Relaxed structures: YVO4

One point defect at a time was put into YVO4: V vacancy; Y-on-V antisite; V-on-Y antisite. The perfect cell has 24 atoms. Its lattice was held, and the atoms relaxed.

A neutral V vacancy in YVO4 (I41/a), 24-atom cell, spin-polarized, relaxed in r2SCAN:
23
Lattice="-0.0439 -5.6023 -3.5547 0.0439 -5.6023 3.5547 -7.1094 0 0.0879" pbc="T T T"
O -2.274 -6.014 -3.108
O -6.678 -6.014 -2.115
O -4.925 -7.932 -1.26
O -1.187 -2.293 -1.261
O -4.053 -5.122 -1.222
Y -2.71 -7.017 -0.929
V -6.3 -7.009 -0.767
O -1.287 -5.196 -0.667
Y -6.199 -1.415 -0.738
O -0.612 -7.895 -0.494
O -3.984 -2.33 -0.408
O -3.05 -8.878 0.516
O -5.83 -6.162 0.641
O -6.402 -3.198 0.693
V -4.432 -9.8 0.944
Y -0.878 -9.725 0.9
Y -4.432 -4.289 0.944
O -3.035 -6.162 1.246
O -2.462 -3.198 1.194
O -5.814 -8.878 1.371
O -0.469 -5.196 2.466
V -2.565 -7.009 2.654
O -4.812 -5.122 3.109

A neutral V vacancy in YVO4 (I41/a), 24-atom cell, spin-polarized, relaxed in PBEsol:
23
Lattice="-0.0437 -5.5656 -3.5391 0.0437 -5.5656 3.5391 -7.0782 0 0.0875" pbc="T T T"
O -2.285 -5.941 -3.089
O -6.628 -5.941 -2.11
O -4.917 -7.872 -1.237
O -4.026 -5.087 -1.209
O -1.171 -2.319 -1.24
Y -2.684 -6.964 -0.941
V -6.307 -6.953 -0.75
O -1.181 -5.267 -0.732
Y -6.186 -1.398 -0.719
O -0.62 -7.885 -0.508
O -3.952 -2.307 -0.423
O -3.038 -8.804 0.501
O -5.817 -6.124 0.66
O -6.313 -3.106 0.739
V -4.413 -9.73 0.939
Y -0.874 -9.673 0.896
Y -4.413 -4.253 0.939
O -2.513 -3.106 1.14
O -3.009 -6.124 1.219
O -5.788 -8.804 1.378
O -0.566 -5.267 2.524
V -2.519 -6.953 2.629
O -4.8 -5.087 3.088

A neutral Y-on-V antisite in YVO4 (I41/a), 24-atom cell, spin-polarized, relaxed in r2SCAN:
24
Lattice="-0.0439 -5.6023 -3.5547 0.0439 -5.6023 3.5547 -7.1094 0 0.0879" pbc="T T T"
O -2.481 -6.038 -2.933
Y -0.922 -4.309 -2.655
V -4.476 -4.202 -2.611
O -6.472 -6.038 -2.29
O -4.072 -5.06 -1.16
O -5.069 -7.876 -1.11
O -1.138 -2.476 -1.071
Y -2.775 -6.96 -0.855
V -6.501 -6.899 -0.826
O -1.136 -5.455 -0.766
O -0.661 -8.078 -0.685
O -3.84 -2.274 -0.558
O -3.048 -8.889 0.509
O -5.973 -6.043 0.605
O -6.186 -3.044 0.669
Y -4.432 -4.26 0.944
Y -0.878 -4.204 0.9
O -2.678 -3.044 1.218
O -2.892 -6.043 1.282
O -5.817 -8.889 1.379
O -0.619 -5.455 2.565
Y -6.09 -6.96 2.742
V -2.364 -6.899 2.714
O -4.793 -5.06 3.048

A neutral Y-on-V antisite in YVO4 (I41/a), 24-atom cell, spin-polarized, relaxed in PBEsol:
24
Lattice="-0.0437 -5.5656 -3.5391 0.0437 -5.5656 3.5391 -7.0782 0 0.0875" pbc="T T T"
O -2.481 -5.987 -2.91
Y -0.918 -4.286 -2.643
V -4.457 -4.181 -2.6
O -6.432 -5.987 -2.29
O -5.026 -7.799 -1.066
O -4.048 -5.028 -1.145
O -1.141 -2.482 -1.07
Y -2.757 -6.928 -0.852
V -6.472 -6.851 -0.817
O -1.109 -5.44 -0.758
O -0.651 -8.047 -0.678
O -3.844 -2.234 -0.594
O -3.024 -8.831 0.509
O -5.952 -5.996 0.618
O -6.162 -3.026 0.657
Y -4.413 -4.215 0.939
Y -0.874 -4.157 0.896
O -2.663 -3.026 1.222
O -2.874 -5.996 1.261
O -5.802 -8.831 1.37
O -0.639 -5.44 2.55
Y -6.069 -6.928 2.731
V -2.354 -6.851 2.696
O -4.778 -5.028 3.023

A neutral V-on-Y antisite in YVO4 (I41/a), 24-atom cell, spin-polarized, relaxed in r2SCAN:
24
Lattice="-0.0439 -5.6023 -3.5547 0.0439 -5.6023 3.5547 -7.1094 0 0.0879" pbc="T T T"
O -2.333 -6.119 -2.969
Y -0.922 -4.209 -2.655
V -4.476 -4.224 -2.611
O -6.619 -6.119 -2.253
O -4.754 -7.958 -1.31
O -1.196 -2.342 -1.193
O -4.094 -5.04 -1.134
V -6.27 -7.085 -0.873
Y -2.719 -6.972 -0.782
V -2.639 -1.482 -0.795
O -0.604 -7.944 -0.563
O -1.258 -5.109 -0.481
O -4.155 -2.356 -0.358
O -5.853 -6.221 0.492
O -3.018 -8.884 0.605
O -6.487 -3.338 0.618
V -0.878 -4.168 0.9
V -4.432 -3.723 0.944
O -5.846 -8.884 1.282
O -2.378 -3.338 1.27
O -3.012 -6.221 1.396
O -0.497 -5.109 2.28
Y -6.145 -6.972 2.669
O -4.771 -5.04 3.021

A neutral V-on-Y antisite in YVO4 (I41/a), 24-atom cell, spin-polarized, relaxed in PBEsol:
24
Lattice="-0.0437 -5.5656 -3.5391 0.0437 -5.5656 3.5391 -7.0782 0 0.0875" pbc="T T T"
O -2.305 -6.066 -2.925
V -4.457 -4.191 -2.6
Y -0.918 -4.174 -2.643
O -6.608 -6.066 -2.274
O -4.739 -7.866 -1.274
O -4.086 -5.003 -1.113
O -1.152 -2.387 -1.087
V -6.258 -7.036 -0.881
Y -2.725 -6.917 -0.779
V -2.612 -1.471 -0.779
O -0.64 -7.953 -0.661
O -1.236 -5.062 -0.454
O -4.131 -2.3 -0.386
O -5.887 -6.194 0.502
O -2.992 -8.817 0.606
O -6.32 -3.382 0.624
V -0.874 -4.088 0.896
V -4.413 -3.659 0.939
O -5.834 -8.817 1.272
O -2.506 -3.382 1.255
O -2.939 -6.194 1.377
O -0.511 -5.062 2.246
Y -6.101 -6.917 2.658
O -4.74 -5.003 2.992
